Ti2NbB4 (Immm)

The starting structure is a calculated one from the Alexandria database (agm005966518).

How was it computed?
Structure relaxed by r2SCAN in the program VASP. Also run on that structure: RPA@r2SCAN (VASP). Relaxed separately: the machine-learned potential PET-MAD-S 1.6 and MS0 (VASP).

Computing times, on virtual CPUs of a shared AMD EPYC server
Method | k-points | One run
r2SCAN (VASP) | 12×12×12 | not given
TPSS (VASP) | 12×12×12 | not given
MS0 (VASP) | 12×12×12 | not given
RPA@r2SCAN (VASP) | n/a | not given
PET-MAD-S 1.6 | n/a | under 1 s on 1 CPU
PBEsol+DMFT (w2dynamics) | 12×12×12 | 23 min on 8 CPUs
One run is the wall time to compute the 7-atom cell from scratch, at fixed geometry with those k-points, plus any analysis of its bands, orbitals and charges, which differs between methods. The RPA's time for a cell covers about twenty starts of its program, on the primitive cell and several k-meshes, which count as one run. DMFT's k-points and times are for primitive cells, which can have fewer atoms, and one run covers its bands and all the iterations of its loop.

The RPA's numerical error is about 5 meV per atom in a crystal with a clear gap and 15 in one without, or at times three times that, so it doesn't resolve smaller differences. Optical values are for the mean permittivity over polarisations, from direct transitions, broadened by 0.1 eV or more, and lack excitons, local fields and phonons. They have a k-mesh of their own (18×18×18), which can leave them a few per cent off. Free electrons have Gaussian fillings of 0.2 eV here, and an assumed damping of 0.1 eV. In tests on known metals, the reflectance of orange or red light was typically 5 points off, but up to 30 in coloured ones such as copper and gold. In tests on known crystals, the index and extinction at 193 nm were typically 0.1 off, and at times 0.6. MS0 is the first meta-GGA “made simple”.

Where are the atoms?
{"space_group": "Immm (No. 71)", "abc_angstrom": [3.062, 3.287, 13.829], "angles": [90, 90, 90], "sites": [["B", "4i", 0, 0, 0.3659], ["B", "4j", 0, 0.5, 0.0665], ["Ti", "4i", 0, 0, 0.1864], ["Nb", "2b", 0.5, 0, 0]]}

What does the calculation predict?
Property | r2SCAN | RPA@r2SCAN | PET-MAD-S 1.6 | MS0
Formation energy (eV/atom) | −0.946 | −0.901 | −0.947 | −0.861
Volume per atom (Å³) | 9.94 | n/a | 9.97 | 9.91
Reflectance at 589 nm (%) | 51.2 | n/a | n/a | 51.5
Refractive index at 589 nm | 3.37 | n/a | n/a | 3.33
Extinction coefficient at 193 nm | 2.24 | n/a | n/a | 2.22
Bulk modulus (GPa) | n/a | n/a | 206 | n/a

It has no band gap in r2SCAN, and the states at the Fermi level are mainly Ti d and Nb d. Dynamical mean-field theory (PBEsol+DMFT in w2dynamics; U = 3 eV and J = 0.48 eV on Nb d; U = 3.7 eV and J = 0.57 eV on Ti d) describes the paramagnet at 600 K. Such results depend on U and J. The paramagnet is a Fermi liquid. It has a mass enhancement of 1.1 and no large unscreened d moment.

What is known of its stability?
At 0 K, PET-MAD-S 1.6 finds no imaginary vibration in a supercell of 28 atoms.